Relaxed structures: Ta2Ru3In

In Ta2Ru3In, every Ta atom was replaced by Ti, Zr or Nb. Each began in the structure of Ta2Ru3In, and the atoms and the lattice relaxed within its symmetry.

Ta2Ru3In (P4/mmm), relaxed in TM (VASP):
{"group": "P4/mmm", "cell": {"a": 3.177, "c": 9.449}, "sites": [["In", "1b", 0, 0, 0.5], ["Ru", "1c", 0.5, 0.5, 0], ["Ru", "2h", 0.5, 0.5, 0.32], ["Ta", "2g", 0, 0, 0.1654]]}

Ta2Ru3In (P4/mmm), relaxed in r2SCAN+rVV10 (our DFT code):
{"group": "P4/mmm", "cell": {"a": 3.172, "c": 9.435}, "sites": [["In", "1b", 0, 0, 0.5], ["Ru", "1c", 0.5, 0.5, 0], ["Ru", "2h", 0.5, 0.5, 0.3192], ["Ta", "2g", 0, 0, 0.1654]]}

Ta2Ru3In (P4/mmm), relaxed in HSE06 (our DFT code):
{"group": "P4/mmm", "cell": {"a": 3.165, "c": 9.466}, "sites": [["In", "1b", 0, 0, 0.5], ["Ru", "1c", 0.5, 0.5, 0], ["Ru", "2h", 0.5, 0.5, 0.319], ["Ta", "2g", 0, 0, 0.1651]]}

Ta2Ru3In (P4/mmm), relaxed in HISS+SOC (our DFT code):
{"group": "P4/mmm", "cell": {"a": 3.148, "c": 9.466}, "sites": [["In", "1b", 0, 0, 0.5], ["Ru", "1c", 0.5, 0.5, 0], ["Ru", "2h", 0.5, 0.5, 0.3201], ["Ta", "2g", 0, 0, 0.1663]]}

Ti2Ru3In (P4/mmm), relaxed in PBEsol (our DFT code):
{"group": "P4/mmm", "cell": {"a": 3.079, "c": 9.38}, "sites": [["In", "1b", 0, 0, 0.5], ["Ru", "1c", 0.5, 0.5, 0], ["Ru", "2h", 0.5, 0.5, 0.3143], ["Ti", "2g", 0, 0, 0.1641]]}

Ti2Ru3In (P4/mmm), relaxed in r2SCAN+rVV10 (our DFT code):
{"group": "P4/mmm", "cell": {"a": 3.088, "c": 9.405}, "sites": [["In", "1b", 0, 0, 0.5], ["Ru", "1c", 0.5, 0.5, 0], ["Ru", "2h", 0.5, 0.5, 0.3151], ["Ti", "2g", 0, 0, 0.1643]]}

Ti2Ru3In (P4/mmm), relaxed in HSE06 (our DFT code):
{"group": "P4/mmm", "cell": {"a": 3.078, "c": 9.455}, "sites": [["In", "1b", 0, 0, 0.5], ["Ru", "1c", 0.5, 0.5, 0], ["Ru", "2h", 0.5, 0.5, 0.3135], ["Ti", "2g", 0, 0, 0.1637]]}

Ti2Ru3In (P4/mmm), relaxed in HISS+SOC (our DFT code):
{"group": "P4/mmm", "cell": {"a": 3.069, "c": 9.423}, "sites": [["In", "1b", 0, 0, 0.5], ["Ru", "1c", 0.5, 0.5, 0], ["Ru", "2h", 0.5, 0.5, 0.3139], ["Ti", "2g", 0, 0, 0.1636]]}

Zr2Ru3In (P4/mmm), relaxed in TM (VASP):
{"group": "P4/mmm", "cell": {"a": 3.249, "c": 9.597}, "sites": [["In", "1b", 0, 0, 0.5], ["Ru", "1c", 0.5, 0.5, 0], ["Ru", "2h", 0.5, 0.5, 0.3307], ["Zr", "2g", 0, 0, 0.1717]]}

Zr2Ru3In (P4/mmm), relaxed in r2SCAN+rVV10 (our DFT code):
{"group": "P4/mmm", "cell": {"a": 3.246, "c": 9.596}, "sites": [["In", "1b", 0, 0, 0.5], ["Ru", "1c", 0.5, 0.5, 0], ["Ru", "2h", 0.5, 0.5, 0.3304], ["Zr", "2g", 0, 0, 0.172]]}

Zr2Ru3In (P4/mmm), relaxed in HISS+SOC (our DFT code):
{"group": "P4/mmm", "cell": {"a": 3.237, "c": 9.596}, "sites": [["In", "1b", 0, 0, 0.5], ["Ru", "1c", 0.5, 0.5, 0], ["Ru", "2h", 0.5, 0.5, 0.3296], ["Zr", "2g", 0, 0, 0.1717]]}

Nb2Ru3In (P4/mmm), relaxed in r2SCAN+rVV10 (our DFT code):
{"group": "P4/mmm", "cell": {"a": 3.176, "c": 9.442}, "sites": [["In", "1b", 0, 0, 0.5], ["Nb", "2g", 0, 0, 0.1656], ["Ru", "1c", 0.5, 0.5, 0], ["Ru", "2h", 0.5, 0.5, 0.3198]]}

Nb2Ru3In (P4/mmm), relaxed in HSE06 (our DFT code):
{"group": "P4/mmm", "cell": {"a": 3.157, "c": 9.493}, "sites": [["In", "1b", 0, 0, 0.5], ["Nb", "2g", 0, 0, 0.1661], ["Ru", "1c", 0.5, 0.5, 0], ["Ru", "2h", 0.5, 0.5, 0.319]]}

Nb2Ru3In (P4/mmm), relaxed in HISS+SOC (our DFT code):
{"group": "P4/mmm", "cell": {"a": 3.147, "c": 9.479}, "sites": [["In", "1b", 0, 0, 0.5], ["Nb", "2g", 0, 0, 0.1671], ["Ru", "1c", 0.5, 0.5, 0], ["Ru", "2h", 0.5, 0.5, 0.32]]}

Zr2Ru3In (P4/mmm), held on the lattice of Ta2Ru3In, relaxed in r2SCAN (our DFT code):
{"group": "P4/mmm", "cell": {"a": 3.18, "c": 9.474}, "sites": [["In", "1b", 0, 0, 0.5], ["Ru", "1c", 0.5, 0.5, 0], ["Ru", "2h", 0.5, 0.5, 0.3308], ["Zr", "2g", 0, 0, 0.1719]]}

Zr2Ru3In (P4/mmm), held on the lattice of Ta2Ru3In, relaxed in PBEsol (our DFT code):
{"group": "P4/mmm", "cell": {"a": 3.168, "c": 9.412}, "sites": [["In", "1b", 0, 0, 0.5], ["Ru", "1c", 0.5, 0.5, 0], ["Ru", "2h", 0.5, 0.5, 0.3305], ["Zr", "2g", 0, 0, 0.1717]]}

Zr2Ru3In (P4/mmm), held on the lattice of Ta2Ru3In, relaxed in r2SCAN+rVV10 (our DFT code):
{"group": "P4/mmm", "cell": {"a": 3.172, "c": 9.434}, "sites": [["In", "1b", 0, 0, 0.5], ["Ru", "1c", 0.5, 0.5, 0], ["Ru", "2h", 0.5, 0.5, 0.3312], ["Zr", "2g", 0, 0, 0.172]]}

Zr2Ru3In (P4/mmm), held on the lattice of Ta2Ru3In, relaxed in HSE06 (our DFT code):
{"group": "P4/mmm", "cell": {"a": 3.165, "c": 9.466}, "sites": [["In", "1b", 0, 0, 0.5], ["Ru", "1c", 0.5, 0.5, 0], ["Ru", "2h", 0.5, 0.5, 0.3305], ["Zr", "2g", 0, 0, 0.1718]]}

Zr2Ru3In (P4/mmm), held on the lattice of Ta2Ru3In, relaxed in HISS+SOC (our DFT code):
{"group": "P4/mmm", "cell": {"a": 3.148, "c": 9.464}, "sites": [["In", "1b", 0, 0, 0.5], ["Ru", "1c", 0.5, 0.5, 0], ["Ru", "2h", 0.5, 0.5, 0.3308], ["Zr", "2g", 0, 0, 0.1718]]}
